Relaxed structures: SnSi2

Films of SnSi2 with (11-20) faces were cut to different thicknesses. Hydrogen caps every broken bond. The in-plane lattice was held at the bulk's, and all atoms relaxed.

The (11-20) surface of SnSi2 (P3m1), 4.1 Å film, hydrogen-capped, relaxed in PBEsol (VASP):
24
Lattice="10.0831 0 0 0 7.1089 0 0 0 17.8727" pbc="T T F"
H 9.068 5.101 6.434
H 5.487 2.585 6.56
H 5.381 6.628 6.636
H 2.205 0.643 6.774
H 8.925 2.035 6.754
H 1.877 4.099 6.776
Si 5.905 5.905 7.848
Sn 8.478 5.929 7.827
Si 9.387 1.222 7.935
Sn 4.984 3.51 7.927
Si 1.644 1.25 8.035
Si 2.404 3.486 8.048
Si 1.644 4.805 9.838
Si 2.404 7.041 9.825
Si 9.387 4.777 9.937
Sn 4.984 7.065 9.946
Si 5.905 2.35 10.025
Sn 8.478 2.375 10.046
H 1.877 0.545 11.097
H 2.205 4.197 11.099
H 8.925 5.589 11.119
H 5.381 3.074 11.237
H 5.487 6.139 11.313
H 9.068 1.547 11.439

The (11-20) surface of SnSi2 (P3m1), 6.2 Å film, hydrogen-capped, relaxed in PBEsol (VASP):
30
Lattice="10.0831 0 0 0 7.1089 0 0 0 19.9254" pbc="T T F"
H 5.391 2.639 6.475
H 9.04 5.019 6.465
H 5.39 6.698 6.648
H 9.031 1.986 6.657
H 2.319 0.648 6.859
H 1.78 4.082 6.855
Si 5.893 5.928 7.843
Sn 8.473 5.919 7.827
Si 9.435 1.191 7.872
Sn 4.942 3.546 7.875
Si 1.684 1.225 8.101
Si 2.367 3.503 8.119
Si 5.9 2.392 9.963
Sn 8.484 2.352 9.963
Si 1.626 4.782 9.963
Si 9.355 4.775 9.963
Si 2.399 7.064 9.963
Sn 5.006 7.091 9.963
Si 1.684 1.225 11.824
Si 2.367 3.503 11.807
Si 9.435 1.191 12.053
Sn 4.942 3.546 12.05
Si 5.893 5.928 12.083
Sn 8.473 5.919 12.099
H 2.319 0.648 13.066
H 1.78 4.082 13.071
H 9.031 1.986 13.268
H 5.39 6.698 13.277
H 5.391 2.639 13.451
H 9.04 5.019 13.46

The (11-20) surface of SnSi2 (P3m1), 8.2 Å film, hydrogen-capped, relaxed in PBEsol (VASP):
36
Lattice="10.0831 0 0 0 7.1089 0 0 0 21.9782" pbc="T T F"
H 5.349 2.649 6.433
H 9.019 5.016 6.427
H 9.079 1.98 6.629
H 5.407 6.709 6.625
H 2.375 0.635 6.941
H 1.723 4.085 6.927
Sn 4.927 3.558 7.841
Si 5.892 5.934 7.824
Sn 8.481 5.913 7.803
Si 9.453 1.179 7.851
Si 1.692 1.221 8.155
Si 2.364 3.505 8.165
Si 5.893 2.39 9.917
Sn 8.474 2.353 9.924
Si 9.373 4.761 9.934
Sn 4.99 7.096 9.946
Si 1.644 4.765 10.032
Si 2.378 7.079 10.044
Si 1.644 1.21 11.947
Si 2.378 3.525 11.935
Si 9.373 1.206 12.044
Sn 4.99 3.542 12.032
Si 5.893 5.945 12.061
Sn 8.474 5.907 12.054
Si 1.692 4.775 13.823
Si 2.364 7.059 13.813
Sn 4.927 0.004 14.137
Si 9.453 4.734 14.127
Si 5.892 2.379 14.154
Sn 8.481 2.359 14.175
H 2.375 4.19 15.037
H 1.723 0.531 15.051
H 9.079 5.534 15.349
H 5.407 3.154 15.353
H 5.349 6.204 15.545
H 9.019 1.461 15.551
